Relaxed structures: In2GaP2As

Films of In2GaP2As with (010) faces were cut to different thicknesses. Each has the bulk's composition, and bare surfaces. Indices refer to the conventional cell of the ordered crystal (Cm). The in-plane lattice was held at the bulk's, and all atoms relaxed.

The (010) surface of In2GaP2As (Cm), 4.1 Å film, relaxed in HSE06:
12
Lattice="12.36 0.0007 0 -0.0142 5.833 0 0 0 15.0442" pbc="T T F"
As 4.238 4.085 6.156
P 8.126 4.089 6.347
P 12.328 4.3 6.315
In 2.023 3.135 7.175
Ga 6.202 3.106 7.219
In 10.29 3.161 7.256
Ga 0.03 0.189 7.825
In 4.117 0.244 7.788
In 8.21 0.218 7.87
P 1.954 1.172 8.697
P 6.155 1.384 8.729
As 10.425 1.169 8.889

The (010) surface of In2GaP2As (Cm), 4.1 Å film, relaxed in PBEsol:
12
Lattice="12.3081 -0.0002 0 -0.0145 5.8083 0 0 0 15.0442" pbc="T T F"
As 4.224 4.061 6.149
P 8.087 4.066 6.333
P 12.276 4.28 6.301
In 2.015 3.126 7.192
Ga 6.176 3.094 7.233
In 10.245 3.153 7.27
Ga 0.03 0.19 7.812
In 4.098 0.249 7.774
In 8.176 0.222 7.853
P 1.94 1.162 8.711
P 6.13 1.376 8.743
As 10.385 1.157 8.895

The (010) surface of In2GaP2As (Cm), 4.1 Å film, relaxed in r2SCAN:
12
Lattice="12.3507 0.0004 0 -0.0143 5.8357 0 0 0 15.0442" pbc="T T F"
As 4.239 4.081 6.158
P 8.115 4.085 6.345
P 12.319 4.309 6.322
In 2.022 3.138 7.183
Ga 6.197 3.109 7.217
In 10.281 3.164 7.263
Ga 0.029 0.191 7.827
In 4.113 0.246 7.781
In 8.205 0.22 7.861
P 1.947 1.167 8.699
P 6.151 1.391 8.722
As 10.421 1.163 8.886

The (010) surface of In2GaP2As (Cm), 4.1 Å film, relaxed in r2SCAN+D3(BJ)-ATM:
12
Lattice="12.3113 -0.002 0 -0.0154 5.8128 0 0 0 15.0442" pbc="T T F"
As 4.224 4.065 6.148
P 8.089 4.068 6.335
P 12.279 4.293 6.315
In 2.015 3.124 7.182
Ga 6.177 3.094 7.213
In 10.248 3.147 7.262
Ga 0.029 0.189 7.831
In 4.1 0.242 7.782
In 8.178 0.216 7.863
P 1.941 1.163 8.709
P 6.131 1.388 8.729
As 10.387 1.157 8.896

The (010) surface of In2GaP2As (Cm), 6.1 Å film, relaxed in HSE06:
18
Lattice="12.36 0.0007 0 -0.0142 5.833 0 0 0 17.0884" pbc="T T F"
As 4.241 4.328 6.177
P 8.089 4.313 6.275
P 0.003 4.513 6.378
In 2.037 3.087 6.819
In 10.271 3.177 6.807
Ga 6.208 3.11 6.906
P 1.971 1.192 8.544
As 10.387 1.193 8.544
P 6.172 1.402 8.544
Ga 0.04 5.564 8.544
In 4.124 5.631 8.544
In 8.149 5.592 8.544
Ga 6.208 3.11 10.182
In 2.037 3.087 10.27
In 10.271 3.177 10.282
P 0.003 4.513 10.711
P 8.089 4.313 10.813
As 4.241 4.328 10.912

The (010) surface of In2GaP2As (Cm), 6.1 Å film, relaxed in PBEsol:
18
Lattice="12.3081 -0.0002 0 -0.0145 5.8083 0 0 0 17.0884" pbc="T T F"
As 4.229 4.317 6.174
P 8.048 4.3 6.267
P 0.004 4.513 6.372
In 2.029 3.081 6.837
In 10.227 3.172 6.828
Ga 6.181 3.097 6.924
P 1.96 1.175 8.544
As 10.348 1.172 8.544
P 6.145 1.383 8.544
Ga 0.044 5.521 8.544
In 8.111 5.545 8.544
In 4.105 5.587 8.544
Ga 6.181 3.097 10.165
In 2.029 3.081 10.251
In 10.227 3.172 10.26
P 0.004 4.513 10.716
P 8.048 4.3 10.821
As 4.229 4.317 10.915

The (010) surface of In2GaP2As (Cm), 6.1 Å film, relaxed in r2SCAN:
18
Lattice="12.3507 0.0004 0 -0.0143 5.8357 0 0 0 17.0884" pbc="T T F"
As 4.244 4.327 6.176
P 8.076 4.312 6.272
P 0.004 4.523 6.378
In 2.037 3.088 6.818
In 10.263 3.179 6.808
Ga 6.202 3.114 6.908
P 1.964 1.186 8.544
As 10.384 1.188 8.544
P 6.166 1.41 8.544
Ga 0.04 5.563 8.544
In 4.121 5.63 8.544
In 8.142 5.594 8.544
Ga 6.202 3.114 10.181
In 2.037 3.088 10.27
In 10.263 3.179 10.281
P 0.004 4.523 10.71
P 8.076 4.312 10.816
As 4.244 4.327 10.912

The (010) surface of In2GaP2As (Cm), 6.1 Å film, relaxed in r2SCAN+D3(BJ)-ATM:
18
Lattice="12.3113 -0.002 0 -0.0154 5.8128 0 0 0 17.0884" pbc="T T F"
As 4.229 4.313 6.175
P 8.05 4.298 6.271
P 0.004 4.511 6.377
In 2.029 3.073 6.818
In 10.23 3.162 6.807
Ga 6.181 3.099 6.907
P 1.958 1.18 8.544
As 10.352 1.18 8.544
P 6.146 1.403 8.544
Ga 0.039 5.538 8.544
In 4.107 5.602 8.544
In 8.114 5.566 8.544
Ga 6.181 3.099 10.181
In 2.029 3.073 10.271
In 10.23 3.162 10.281
P 0.004 4.511 10.711
P 8.05 4.298 10.817
As 4.229 4.313 10.914

The (010) surface of In2GaP2As (Cm), 8.2 Å film, relaxed in HSE06:
24
Lattice="12.36 0.0007 0 -0.0142 5.833 0 0 0 19.1326" pbc="T T F"
As 4.255 4.302 6.142
P 8.083 4.301 6.266
P -0.002 4.53 6.358
In 2.035 3.163 6.927
In 10.273 3.235 6.915
Ga 6.21 3.153 7.028
Ga 0.033 5.676 8.426
In 4.127 5.745 8.369
In 8.15 5.675 8.421
P 1.964 1.255 8.572
As 10.385 1.256 8.585
P 6.18 1.46 8.646
As 4.198 4.173 10.547
P -0.008 4.376 10.486
P 8.137 4.172 10.56
In 1.977 2.758 10.711
Ga 6.22 2.759 10.706
In 10.314 2.829 10.764
Ga 0.037 0.237 12.104
In 8.222 0.246 12.206
In 4.1 0.318 12.218
P 6.185 1.614 12.775
P 1.911 1.384 12.866
As 10.442 1.386 12.991

The (010) surface of In2GaP2As (Cm), 8.2 Å film, relaxed in PBEsol:
24
Lattice="12.3081 -0.0002 0 -0.0145 5.8083 0 0 0 19.1326" pbc="T T F"
As 4.243 4.292 6.147
P 8.042 4.288 6.264
P -0.001 4.524 6.354
In 10.228 3.231 6.942
In 2.029 3.159 6.956
Ga 6.184 3.147 7.054
Ga 0.035 5.639 8.427
In 8.111 5.641 8.427
In 4.11 5.712 8.38
P 1.952 1.24 8.58
As 10.345 1.238 8.588
P 6.153 1.452 8.658
As 4.183 4.142 10.544
P -0.008 4.356 10.475
P 8.099 4.144 10.552
In 1.964 2.736 10.706
Ga 6.197 2.735 10.705
In 10.271 2.808 10.752
Ga 0.037 0.243 12.079
In 4.081 0.327 12.191
In 8.19 0.255 12.177
P 6.161 1.619 12.779
P 1.895 1.384 12.869
As 10.405 1.387 12.985

The (010) surface of In2GaP2As (Cm), 8.2 Å film, relaxed in r2SCAN:
24
Lattice="12.3507 0.0004 0 -0.0143 5.8357 0 0 0 19.1326" pbc="T T F"
As 4.257 4.301 6.144
P 8.071 4.3 6.263
P -0.001 4.543 6.364
In 2.034 3.165 6.929
In 10.266 3.237 6.917
Ga 6.205 3.157 7.027
Ga 0.033 5.677 8.432
In 4.124 5.744 8.372
In 8.143 5.676 8.42
P 1.957 1.251 8.573
As 10.381 1.252 8.582
P 6.174 1.467 8.642
P -0.008 4.385 10.491
As 4.199 4.17 10.55
P 8.126 4.169 10.56
In 1.975 2.758 10.712
Ga 6.215 2.759 10.7
In 10.307 2.826 10.761
Ga 0.037 0.239 12.105
In 8.217 0.247 12.204
In 4.098 0.319 12.216
P 6.182 1.625 12.769
P 1.903 1.382 12.869
As 10.44 1.384 12.988

The (010) surface of In2GaP2As (Cm), 8.2 Å film, relaxed in r2SCAN+D3(BJ)-ATM:
24
Lattice="12.3113 -0.002 0 -0.0154 5.8128 0 0 0 19.1326" pbc="T T F"
As 4.242 4.286 6.143
P 8.046 4.284 6.262
P -0.001 4.53 6.364
In 2.027 3.151 6.934
In 10.233 3.221 6.922
Ga 6.184 3.143 7.03
Ga 0.032 5.652 8.434
In 4.11 5.719 8.372
In 8.116 5.651 8.42
P 1.951 1.245 8.579
As 10.349 1.244 8.588
P 6.154 1.46 8.644
As 4.185 4.152 10.544
P -0.009 4.367 10.488
P 8.099 4.15 10.554
In 1.968 2.746 10.713
Ga 6.195 2.745 10.698
In 10.273 2.812 10.761
Ga 0.036 0.238 12.103
In 8.19 0.243 12.199
In 4.085 0.316 12.211
P 6.162 1.623 12.768
P 1.898 1.379 12.871
As 10.406 1.379 12.989

The (010) surface of In2GaP2As (Cm), 10.2 Å film, relaxed in HSE06:
30
Lattice="12.36 0.0007 0 -0.0142 5.833 0 0 0 21.1767" pbc="T T F"
As 4.252 4.344 6.14
P 8.082 4.348 6.269
P 0.004 4.578 6.415
In 2.038 3.186 6.899
In 10.271 3.268 6.875
Ga 6.209 3.188 6.993
In 4.134 5.752 8.402
P 1.97 1.258 8.523
As 10.385 1.254 8.504
Ga 0.041 5.672 8.523
In 8.14 5.692 8.458
P 6.176 1.48 8.597
In 2.007 2.772 10.588
Ga 6.209 2.809 10.588
In 10.293 2.87 10.588
As 4.203 4.245 10.588
P 8.116 4.233 10.588
P 0.005 4.409 10.588
P 6.176 1.48 12.579
P 1.97 1.258 12.653
As 10.385 1.254 12.673
Ga 0.041 5.672 12.653
In 8.14 5.692 12.718
In 4.134 5.752 12.775
Ga 6.209 3.188 14.184
In 2.038 3.186 14.278
In 10.271 3.268 14.301
P 0.004 4.578 14.762
P 8.082 4.348 14.908
As 4.252 4.344 15.037

The (010) surface of In2GaP2As (Cm), 10.2 Å film, relaxed in PBEsol:
30
Lattice="12.3081 -0.0002 0 -0.0145 5.8083 0 0 0 21.1767" pbc="T T F"
As 4.238 4.332 6.144
P 8.043 4.338 6.27
P 0.004 4.578 6.426
In 2.031 3.185 6.934
In 10.226 3.267 6.913
Ga 6.183 3.184 7.019
In 4.118 5.72 8.409
P 1.96 1.243 8.533
As 10.345 1.235 8.511
Ga 0.044 5.637 8.539
In 8.099 5.657 8.468
P 6.149 1.472 8.606
In 2.001 2.755 10.588
Ga 6.182 2.788 10.588
In 10.246 2.851 10.588
As 4.19 4.223 10.588
P 8.077 4.207 10.588
P 0.005 4.385 10.588
P 1.96 1.243 12.644
P 6.149 1.472 12.571
Ga 0.044 5.637 12.638
As 10.345 1.235 12.666
In 8.099 5.657 12.709
In 4.118 5.72 12.768
In 2.031 3.185 14.243
Ga 6.183 3.184 14.158
In 10.226 3.267 14.264
P 0.004 4.578 14.751
P 8.043 4.338 14.907
As 4.238 4.332 15.033

The (010) surface of In2GaP2As (Cm), 10.2 Å film, relaxed in r2SCAN:
30
Lattice="12.3507 0.0004 0 -0.0143 5.8357 0 0 0 21.1767" pbc="T T F"
As 4.255 4.343 6.141
P 8.07 4.348 6.267
P 0.004 4.589 6.42
In 2.038 3.189 6.902
In 10.263 3.271 6.88
Ga 6.204 3.194 6.995
In 4.132 5.753 8.404
As 10.381 1.249 8.504
P 1.964 1.252 8.524
Ga 0.04 5.673 8.527
In 8.131 5.694 8.459
P 6.171 1.489 8.597
In 2.005 2.772 10.588
Ga 6.203 2.81 10.588
In 10.285 2.867 10.588
As 4.204 4.243 10.588
P 8.105 4.23 10.588
P 0.005 4.415 10.588
P 6.171 1.489 12.579
Ga 0.04 5.673 12.65
As 10.381 1.249 12.673
P 1.964 1.252 12.653
In 8.131 5.694 12.718
In 4.132 5.753 12.773
Ga 6.204 3.194 14.181
In 2.038 3.189 14.275
In 10.263 3.271 14.297
P 0.004 4.589 14.757
P 8.07 4.348 14.91
As 4.255 4.343 15.035

The (010) surface of In2GaP2As (Cm), 10.2 Å film, relaxed in r2SCAN+D3(BJ)-ATM:
30
Lattice="12.3113 -0.002 0 -0.0154 5.8128 0 0 0 21.1767" pbc="T T F"
As 4.24 4.329 6.145
P 8.044 4.333 6.271
P 0.004 4.576 6.425
In 2.031 3.175 6.909
In 10.23 3.255 6.887
Ga 6.183 3.18 7.001
In 4.118 5.728 8.409
P 1.957 1.246 8.531
As 10.349 1.241 8.511
Ga 0.039 5.649 8.533
In 8.104 5.668 8.465
P 6.151 1.482 8.603
In 1.999 2.76 10.588
Ga 6.182 2.795 10.588
In 10.251 2.854 10.588
As 4.19 4.225 10.588
P 8.078 4.212 10.588
P 0.004 4.397 10.588
P 1.957 1.246 12.646
P 6.151 1.482 12.574
Ga 0.039 5.649 12.643
As 10.349 1.241 12.666
In 8.104 5.668 12.712
In 4.118 5.728 12.768
Ga 6.183 3.18 14.176
In 2.031 3.175 14.268
In 10.23 3.255 14.29
P 0.004 4.576 14.752
P 8.044 4.333 14.906
As 4.24 4.329 15.032
